Relaxed structures: Mn2CoAl

The amount of Cu in Mn2CoAl was varied, by putting it in place of one Co atom in cells of 32 and 16 atoms. In each cell the atoms and the lattice relaxed.

Mn2CoAl (F-43m), spin-polarized, relaxed in SCAN (VASP):
{"group": "F-43m", "cell": {"a": 5.87}, "sites": [["Al", "4d", 0.25, 0.25, 0.75], ["Co", "4b", 0, 0, 0.5], ["Mn", "4a", 0, 0, 0], ["Mn", "4c", 0.25, 0.25, 0.25]]}

Cu substituting for Co in Mn2CoAl (F-43m), 12.5% Cu, spin-polarized, relaxed in r2SCAN (our DFT code):
{"group": "F-43m", "cell": {"a": 11.888}, "sites": [["Al", "16e", 0.1228, 0.1228, 0.8772], ["Al", "16e", 0.1251, 0.1251, 0.3749], ["Co", "4c", 0.25, 0.25, 0.25], ["Co", "24f", 0, 0, 0.25], ["Cu", "4d", 0.25, 0.25, 0.75], ["Mn", "4a", 0, 0, 0], ["Mn", "4b", 0, 0, 0.5], ["Mn", "16e", 0.1232, 0.1232, 0.6232], ["Mn", "16e", 0.125, 0.125, 0.125], ["Mn", "24g", 0.0012, 0.25, 0.25]]}

Cu substituting for Co in Mn2CoAl (F-43m), 12.5% Cu, spin-polarized, relaxed in PBEsol (our DFT code) (doubtful):
{"group": "F-43m", "cell": {"a": 11.322}, "sites": [["Al", "16e", 0.1243, 0.1243, 0.8757], ["Al", "16e", 0.1252, 0.1252, 0.3748], ["Co", "4c", 0.25, 0.25, 0.25], ["Co", "24f", 0, 0, 0.25], ["Cu", "4d", 0.25, 0.25, 0.75], ["Mn", "4a", 0, 0, 0], ["Mn", "4b", 0, 0, 0.5], ["Mn", "16e", 0.1244, 0.1244, 0.6244], ["Mn", "16e", 0.125, 0.125, 0.125], ["Mn", "24g", 0.0006, 0.25, 0.25]]}

Cu substituting for Co in Mn2CoAl (F-43m), 12.5% Cu, spin-polarized, relaxed in BEEF-vdW (VASP) (doubtful):
{"group": "F-43m", "cell": {"a": 11.546}, "sites": [["Al", "16e", 0.1239, 0.1239, 0.8761], ["Al", "16e", 0.1252, 0.1252, 0.3748], ["Co", "4c", 0.25, 0.25, 0.25], ["Co", "24f", 0, 0, 0.25], ["Cu", "4d", 0.25, 0.25, 0.75], ["Mn", "4a", 0, 0, 0], ["Mn", "4b", 0, 0, 0.5], ["Mn", "16e", 0.1241, 0.1241, 0.6241], ["Mn", "16e", 0.125, 0.125, 0.125], ["Mn", "24g", 0.0006, 0.25, 0.25]]}

Cu substituting for Co in Mn2CoAl (F-43m), 25% Cu, spin-polarized, relaxed in r2SCAN (our DFT code):
{"group": "P-43m", "cell": {"a": 5.986}, "sites": [["Al", "4e", 0.246, 0.246, 0.246], ["Co", "3d", 0, 0, 0.5], ["Cu", "1b", 0.5, 0.5, 0.5], ["Mn", "1a", 0, 0, 0], ["Mn", "3c", 0, 0.5, 0.5], ["Mn", "4e", 0.2463, 0.2463, 0.7537]]}

Cu substituting for Co in Mn2CoAl (F-43m), 25% Cu, spin-polarized, relaxed in PBEsol (our DFT code) (doubtful):
{"group": "P-43m", "cell": {"a": 5.676}, "sites": [["Al", "4e", 0.2478, 0.2478, 0.2478], ["Co", "3d", 0, 0, 0.5], ["Cu", "1b", 0.5, 0.5, 0.5], ["Mn", "1a", 0, 0, 0], ["Mn", "3c", 0, 0.5, 0.5], ["Mn", "4e", 0.2478, 0.2478, 0.7522]]}

Cu substituting for Co in Mn2CoAl (F-43m), 25% Cu, spin-polarized, relaxed in SCAN (VASP):
{"group": "P-43m", "cell": {"a": 5.951}, "sites": [["Al", "4e", 0.2456, 0.2456, 0.2456], ["Co", "3d", 0, 0, 0.5], ["Cu", "1b", 0.5, 0.5, 0.5], ["Mn", "1a", 0, 0, 0], ["Mn", "3c", 0, 0.5, 0.5], ["Mn", "4e", 0.2461, 0.2461, 0.7539]]}
